Tetragonal GdV2Ge2 from first principles

GdV2Ge2 was modelled from GdMn2Ge2 (I4/mmm) by replacing Mn by V.

How was it computed?
The geometry is from PBE (VASP, 500 eV cutoff) under symmetry constraints. Values from the machine-learned potential PET-OMat-S follow a separate relaxation.

Computing times, on virtual CPUs of a shared server
Method | k-points | One run
PBE (VASP) | 9×9×9 | 2.3 min on 12 CPUs
r2SCAN (VASP) | 9×9×9 | 13 min on 6 CPUs
PET-OMat-S | n/a | under 1 s on 1 CPU
One run is the wall time to compute the 5-atom cell from scratch, at fixed geometry with those k-points, plus any analysis of its bands, orbitals and charges, which differs between methods.

The density of states is a broadened average over interpolated bands, and can be 20% or more from the value at the Fermi level itself. PBE: Without U the 4f levels lie too near the Fermi level. The spins were started parallel, and another order may lie lower.

Where are the atoms?
The crystal is tetragonal (I4/mmm). Its primitive cell in fractional coordinates:
a, b, c = 3.906, 3.906, 6.442 Å; α, β, γ = 107.65°, 72.35°, 90°
V 0.75 0.75 0.5
V 0.25 0.25 0.5
Ge 0.611 0.389 0.778
Ge 0.389 0.611 0.222
Gd 0 0 0

What does the calculation predict?
Property | PBE | PET-OMat-S
Formation energy (eV/atom) | −0.531 | −0.531
Spin moment per atom (μB) | 1.41 | n/a
Volume per atom (Å³) | 17.76 | 17.70
Bulk modulus (GPa) | n/a | 112
Density of states at E_F (states/eV per atom) | 0.42 | n/a

It has no band gap in PBE, and the states at the Fermi level are mainly V d.

What is known of its stability?
At 0 K, PET-OMat-S finds no imaginary vibration in a supercell of 40 atoms.